Relaxed structures: Ga3PAs2

One point defect at a time was put into Ga3PAs2: As vacancy (site 1 of 4); As vacancy (site 3 of 4); P interstitial. The perfect cell has 24 atoms. Its lattice was held, and the atoms relaxed.

A neutral As vacancy (site 1 of 4) in Ga3PAs2 (Pm), 24-atom cell, relaxed in r2SCAN (VASP):
23
Lattice="-6.8486 3.9562 0.0008 6.8486 3.9562 -0.0008 0.0012 3.9562 -9.6855" pbc="T T T"
Ga 3.355 5.922 -9.684
Ga 3.355 9.903 -9.684
Ga -6.784 7.912 -9.607
P 1.106 5.983 -8.937
As -2.251 7.912 -8.932
As 4.556 7.912 -8.901
P 1.106 9.842 -8.937
Ga 1.129 5.961 -6.542
Ga 4.565 7.912 -6.466
Ga 1.129 9.864 -6.542
Ga -2.244 7.912 -6.431
As 2.269 3.956 -5.683
As 2.28 7.912 -5.652
As -1.122 5.907 -5.575
As 5.727 5.962 -5.576
Ga -4.553 3.956 -3.204
Ga 2.441 3.956 -3.229
Ga -1.156 2.054 -3.082
Ga -1.156 5.858 -3.082
P -3.445 5.917 -2.387
P 3.404 5.952 -2.388
As -0.001 7.912 -2.359
Ga -0.005 3.956 -0.327

A neutral As vacancy (site 1 of 4) in Ga3PAs2 (Pm), 24-atom cell, relaxed in PBEsol (VASP):
23
Lattice="-6.8361 3.952 0.002 6.8361 3.952 -0.002 0.0028 3.952 -9.6688" pbc="T T T"
Ga 3.318 5.929 -9.669
Ga 3.318 9.879 -9.669
Ga -6.771 7.904 -9.606
P 1.069 5.997 -8.941
As -2.295 7.904 -8.901
As 4.545 7.904 -8.892
P 1.069 9.811 -8.941
Ga -2.269 3.952 -6.456
Ga 1.108 5.972 -6.545
Ga 1.108 9.836 -6.545
Ga -2.219 7.904 -6.392
As 2.259 3.952 -5.719
As 2.281 7.904 -5.649
As -1.115 5.889 -5.527
As 5.721 5.967 -5.529
Ga 2.566 3.952 -3.289
Ga -4.552 3.952 -3.198
Ga -1.091 2.139 -3.008
Ga -1.091 5.765 -3.008
P -3.419 5.898 -2.384
P 3.417 5.958 -2.386
As -0.012 7.904 -2.368
Ga -0.082 3.952 -0.357

A neutral As vacancy (site 3 of 4) in Ga3PAs2 (Pm), 24-atom cell, relaxed in r2SCAN (VASP):
23
Lattice="-6.8486 3.9562 0.0008 6.8486 3.9562 -0.0008 0.0012 3.9562 -9.6855" pbc="T T T"
Ga -6.788 7.912 -9.64
Ga -0.112 7.912 -9.49
As 4.58 7.912 -8.852
P 1.124 5.936 -8.838
P 1.124 9.889 -8.838
Ga -2.181 7.912 -6.921
Ga 1.181 5.888 -6.453
Ga -5.667 5.981 -6.453
Ga -2.25 3.956 -6.403
As 2.451 3.956 -5.716
As 5.716 5.885 -5.693
As -1.133 5.983 -5.692
As 2.294 7.912 -5.642
Ga -4.538 3.956 -3.198
Ga 2.318 3.956 -3.197
Ga -1.189 5.941 -3.212
Ga 5.659 5.928 -3.213
P -3.434 5.922 -2.391
P 3.415 5.946 -2.391
As 0 7.912 -2.39
As -0.03 3.956 -2.334
Ga 3.307 2.056 -0.024
Ga 3.307 5.856 -0.024

A neutral As vacancy (site 3 of 4) in Ga3PAs2 (Pm), 24-atom cell, relaxed in PBEsol (VASP):
23
Lattice="-6.8361 3.952 0.002 6.8361 3.952 -0.002 0.0028 3.952 -9.6688" pbc="T T T"
Ga -6.773 7.904 -9.612
Ga -0.068 7.904 -9.505
P 1.128 5.929 -8.813
As 4.576 7.904 -8.824
P 1.128 9.879 -8.813
Ga -2.209 7.904 -6.989
Ga -2.242 3.952 -6.375
Ga 1.167 5.879 -6.429
Ga -5.669 5.977 -6.427
As 2.453 3.952 -5.705
As 5.684 5.853 -5.696
As -1.152 6.003 -5.694
As 2.286 7.904 -5.63
Ga -4.526 3.952 -3.188
Ga 2.326 3.952 -3.181
Ga -1.192 5.942 -3.213
Ga 5.644 5.914 -3.215
P -3.425 5.912 -2.374
P 3.411 5.944 -2.376
As 0.001 7.904 -2.38
As -0.027 3.952 -2.349
Ga 3.319 2.032 -0.005
Ga 3.319 5.872 -0.005

A neutral P interstitial in Ga3PAs2 (Pm), 24-atom cell, relaxed in r2SCAN (VASP):
25
Lattice="-6.8486 3.9562 0.0008 6.8486 3.9562 -0.0008 0.0012 3.9562 -9.6855" pbc="T T T"
Ga -6.801 7.882 -9.607
Ga 3.512 5.835 -9.319
P 1.174 5.915 -8.977
P 1.135 9.843 -8.901
As -2.229 7.732 -8.84
As 4.623 7.944 -8.667
Ga 1.037 5.986 -6.673
Ga 1.107 9.864 -6.532
Ga -2.331 7.874 -6.427
Ga -2.292 4.011 -6.284
As 2.166 4.037 -5.878
As 2.208 7.853 -5.728
As 5.674 5.91 -5.645
As -1.13 5.981 -5.542
Ga 2.113 4.033 -3.48
P -3.679 5.881 -3.314
Ga 2.287 7.716 -3.299
Ga 5.61 5.849 -3.218
Ga -1.071 5.952 -3.109
As -0.074 3.885 -2.421
P 3.361 5.808 -2.446
As 0.084 7.947 -2.356
P -2.788 6.751 -1.63
Ga 0.066 3.927 -0.006
Ga 3.36 5.811 -0.039

A neutral P interstitial in Ga3PAs2 (Pm), 24-atom cell, relaxed in PBEsol (VASP):
25
Lattice="-6.8361 3.952 0.002 6.8361 3.952 -0.002 0.0028 3.952 -9.6688" pbc="T T T"
Ga -6.807 7.859 -9.57
Ga -3.334 9.768 -9.343
P 1.171 5.899 -8.984
P 1.13 9.826 -8.872
As -2.228 7.713 -8.837
As 4.597 7.915 -8.64
Ga 1.043 5.996 -6.685
Ga 1.103 9.854 -6.505
Ga -2.337 7.878 -6.425
Ga -2.302 4.021 -6.251
As 2.154 4.042 -5.871
As 2.196 7.85 -5.684
As 5.656 5.912 -5.636
As -1.118 5.99 -5.55
Ga 2.112 4.03 -3.47
P -3.616 5.88 -3.369
Ga 5.596 5.827 -3.21
Ga 2.308 7.718 -3.246
Ga -1.055 5.936 -3.12
As -0.075 3.866 -2.415
P 3.359 5.784 -2.424
As 0.083 7.931 -2.334
P -2.771 6.811 -1.642
Ga 0.067 3.92 -0.002
Ga 3.346 5.787 -0.031
